Relaxed structures: GeS2

In GeS2, one S atom in 24 (site 1 of 3) was replaced by Se or Br. All runs used one cell of 36 atoms, in which the atoms and the lattice relaxed.

GeS2 (Fdd2), relaxed in r2SCAN:
{"group": "Fdd2", "cell": {"a": 11.195, "b": 22.706, "c": 7.919}, "sites": [["Ge", "8a", 0, 0, 0.0099], ["Ge", "16b", 0.116, 0.1126, 0.2517], ["S", "16b", 0.0438, 0.427, 0.3321], ["S", "16b", 0.0797, 0.3711, 0.7713], ["S", "16b", 0.0875, 0.2731, 0.4088]]}

Se substituting for S (site 1 of 3) in GeS2 (Fdd2), 1 in 24, relaxed in r2SCAN:
36
Lattice="0.0027 -0.0349 -7.9911 11.1378 0.035 -0.0035 -5.6051 -11.4077 -0.0468" pbc="T T T"
Ge 7.022 -8.272 -8.014
S 6.492 -6.244 -7.263
S -1.003 -5.213 -7.307
S 6.016 -9.765 -6.704
S -0.479 -1.709 -6.681
S 0.877 -8.486 -6.176
S 4.656 -2.941 -6.17
Ge 8.327 -5.703 -6.111
Ge -1.315 -8.856 -6.014
Ge 6.849 -2.57 -6.022
S -1.85 -10.899 -5.312
S 7.378 -0.543 -5.274
S -2.316 -7.382 -4.681
S 7.863 -4.044 -4.696
S 3.685 -8.614 -4.203
S 1.877 -2.749 -4.162
Ge 5.565 -0.034 -4.075
Ge 1.493 -8.23 -4.049
Ge 4.065 -3.15 -4.032
S 0.981 -6.169 -3.379
S 4.598 -5.179 -3.296
S 5.092 -1.711 -2.687
Se 0.434 -9.729 -2.574
S 6.447 -8.424 -2.169
S -0.907 -2.924 -2.165
Ge 4.258 -8.816 -2.06
Ge 2.766 -5.688 -2.135
Ge 1.288 -2.562 -2.02
S 3.733 -10.852 -1.329
S 1.831 -0.536 -1.271
S 3.203 -7.369 -0.735
S 2.295 -4.046 -0.701
S -1.923 -8.617 -0.158
S 7.438 -2.72 -0.171
Ge 0.012 -0.008 -0.091
Ge -1.508 -3.129 -0.028

Se substituting for S (site 1 of 3) in GeS2 (Fdd2), 1 in 24, relaxed in PBEsol:
36
Lattice="0.0039 -0.0297 -8.0448 10.95 0.0373 -0.0053 -5.5132 -11.3431 -0.0391" pbc="T T T"
Ge 6.9 -8.207 -8.056
S -0.94 -5.206 -7.364
S 6.343 -6.176 -7.325
S 5.891 -9.699 -6.743
S -0.445 -1.698 -6.724
S 0.9 -8.464 -6.2
Ge 8.189 -5.666 -6.168
S 4.54 -2.896 -6.193
Ge 6.738 -2.538 -6.05
Ge -1.297 -8.818 -6.04
S -1.863 -10.86 -5.351
S 7.298 -0.508 -5.322
S -2.297 -7.339 -4.707
S 7.754 -4.013 -4.725
S 3.661 -8.542 -4.215
S 1.809 -2.755 -4.174
Ge 1.466 -8.165 -4.064
Ge 5.474 -0.026 -4.12
Ge 4.003 -3.141 -4.045
S 0.928 -6.097 -3.427
S 4.568 -5.171 -3.323
S 5.032 -1.696 -2.702
Se 0.405 -9.661 -2.585
S 6.37 -8.399 -2.166
Ge 2.718 -5.65 -2.168
S -0.932 -2.883 -2.163
Ge 4.174 -8.778 -2.061
Ge 1.267 -2.532 -2.023
S 3.614 -10.811 -1.338
S 1.836 -0.503 -1.296
S 3.108 -7.329 -0.743
S 2.278 -4.016 -0.704
S 7.274 -2.729 -0.156
S -1.853 -8.548 -0.142
Ge 0.007 -0.006 -0.11
Ge -1.478 -3.126 -0.016

Se substituting for S (site 1 of 3) in GeS2 (Fdd2), 1 in 24, relaxed in HSE06:
36
Lattice="0.0024 -0.028 -8.3156 10.9732 0.0384 -0.0033 -5.5256 -11.4558 -0.0389" pbc="T T T"
Ge -4.001 -8.352 -8.317
Ge 9.438 -3.117 -8.323
S 6.4 -6.298 -7.571
S -0.985 -5.19 -7.605
S 5.939 -9.819 -7.053
S -0.487 -1.679 -7.03
Ge 8.205 -5.72 -6.401
S 0.957 -8.527 -6.326
S 4.493 -2.936 -6.32
Ge -1.244 -8.876 -6.236
Ge 6.694 -2.589 -6.24
S -1.824 -10.905 -5.536
S 7.271 -0.578 -5.488
S -2.27 -7.382 -4.952
S 7.731 -4.083 -4.964
S 3.718 -8.637 -4.27
Ge 5.479 -0.027 -4.286
Ge 1.518 -8.273 -4.184
Ge 3.951 -3.143 -4.169
S 1.753 -2.771 -4.234
S 0.965 -6.224 -3.514
S 4.532 -5.158 -3.432
S 4.997 -1.679 -2.872
Se 0.42 -9.784 -2.759
Ge 2.726 -5.707 -2.259
S 6.442 -8.469 -2.161
S -0.988 -2.926 -2.154
Ge 4.244 -8.835 -2.115
Ge 1.214 -2.586 -2.079
S 3.674 -10.857 -1.383
S 1.801 -0.575 -1.331
S 3.167 -7.368 -0.838
S 2.248 -4.085 -0.806
S -1.799 -8.647 -0.07
S 7.235 -2.74 -0.078
Ge 0.01 -0.007 -0.139

Br substituting for S (site 1 of 3) in GeS2 (Fdd2), 1 in 24, spin-polarized, relaxed in r2SCAN:
36
Lattice="-0.0159 -0.0744 -7.0723 11.8329 0.198 0.022 -6.1211 -11.6151 -0.1222" pbc="T T T"
Ge -6.085 -11.676 -7.146
S 6.886 -6.242 -6.459
S -1.233 -5.278 -6.541
S 6.349 -9.808 -5.751
S 0.582 -8.636 -5.756
S 5.095 -2.83 -5.782
S -0.656 -1.741 -5.701
Ge -1.565 -8.965 -5.365
Ge 8.756 -5.641 -5.38
Ge 7.263 -2.502 -5.389
S 7.666 -0.473 -4.543
S -2.101 -10.903 -4.36
S 3.556 -8.716 -4.033
S -2.464 -7.454 -3.992
S 8.168 -3.986 -3.997
S 2.125 -2.702 -3.994
Ge 1.372 -8.219 -3.656
Ge 4.28 -3.199 -3.744
S 1.07 -6.017 -3.267
Ge 5.841 -0.152 -3.321
S 4.689 -5.28 -3.119
S 6.532 -8.422 -2.182
S -0.786 -2.859 -2.167
S 5.208 -1.932 -2.177
Ge 4.347 -8.817 -1.963
Ge 2.829 -5.689 -1.96
Ge 1.403 -2.554 -1.881
Br 0.482 -10.506 -1.63
S 3.943 -10.865 -1.198
S 1.906 -0.55 -1.054
S 3.291 -7.396 -0.596
S 2.344 -4.05 -0.522
S -2.366 -8.825 -0.373
S 8.094 -2.516 -0.386
Ge 7.289 -8.253 -0.086
Ge -1.564 -3.091 -0.09

Br substituting for S (site 1 of 3) in GeS2 (Fdd2), 1 in 24, spin-polarized, relaxed in PBEsol:
36
Lattice="-0.0085 -0.0505 -6.9326 11.7722 0.189 0.0087 -6.0824 -11.5151 -0.0752" pbc="T T T"
Ge -6.042 -11.55 -6.936
S -1.168 -5.257 -6.363
S 6.839 -6.118 -6.326
S 5.097 -2.83 -5.691
S 0.554 -8.595 -5.624
S 6.308 -9.679 -5.549
S -0.601 -1.728 -5.519
Ge 7.26 -2.464 -5.289
Ge -1.596 -8.895 -5.235
Ge 8.726 -5.579 -5.241
S 7.64 -0.398 -4.525
S -2.151 -10.845 -4.259
S 3.49 -8.709 -3.991
S 8.17 -3.908 -3.854
S 2.17 -2.715 -3.925
S -2.487 -7.402 -3.831
Ge 4.332 -3.192 -3.629
Ge 1.336 -8.099 -3.522
S 1.175 -5.835 -3.37
Ge 5.805 -0.114 -3.302
S 4.791 -5.243 -2.924
S 6.446 -8.353 -2.155
S -0.757 -2.831 -2.145
S 5.242 -1.875 -2.081
Ge 4.269 -8.787 -1.921
Ge 2.835 -5.622 -1.915
Ge 1.427 -2.524 -1.817
Br 0.484 -10.299 -1.59
S 3.877 -10.826 -1.107
S 1.92 -0.494 -1.039
S 3.14 -7.391 -0.579
S -2.384 -8.74 -0.389
S 2.336 -4.015 -0.431
S 8.085 -2.542 -0.425
Ge 7.217 -8.167 -0.063
Ge -1.515 -3.093 -0.063
